Relaxed structures: MgZnTe2

Biaxial strain was applied to MgZnTe2 in the (110) plane. Positive strain is tensile. Indices refer to the conventional cell of the ordered crystal (P-4m2). On the cubic axes of the simpler crystal in which Mg and Zn aren't told apart, (110) is of the type {100}. The atoms and the rest of the lattice relaxed, so that the only stress is the imposed one.

MgZnTe2 (P-4m2), +0.8% biaxial strain in the (110) plane, relaxed in PBE (VASP):
{"group": "C222", "cell": {"a": 6.264, "b": 6.377, "c": 6.44}, "sites": [["Mg", "2c", 0, 0.5, 0.5], ["Te", "4k", 0.25, 0.25, 0.2361], ["Zn", "2a", 0, 0, 0]]}

MgZnTe2 (P-4m2), +1.6% biaxial strain in the (110) plane, relaxed in PBE (VASP):
{"group": "C222", "cell": {"a": 6.201, "b": 6.427, "c": 6.491}, "sites": [["Mg", "2c", 0, 0.5, 0.5], ["Te", "4k", 0.25, 0.25, 0.236], ["Zn", "2a", 0, 0, 0]]}

MgZnTe2 (P-4m2), +2.4% biaxial strain in the (110) plane, relaxed in PBE (VASP):
{"group": "C222", "cell": {"a": 6.137, "b": 6.478, "c": 6.543}, "sites": [["Mg", "2c", 0, 0.5, 0.5], ["Te", "4k", 0.25, 0.25, 0.236], ["Zn", "2a", 0, 0, 0]]}

MgZnTe2 (P-4m2), +2.4% biaxial strain in the (110) plane, other dimensions held, relaxed in PBE (VASP):
{"group": "C222", "cell": {"a": 6.326, "b": 6.478, "c": 6.543}, "sites": [["Mg", "2c", 0, 0.5, 0.5], ["Te", "4k", 0.25, 0.25, 0.236], ["Zn", "2a", 0, 0, 0]]}
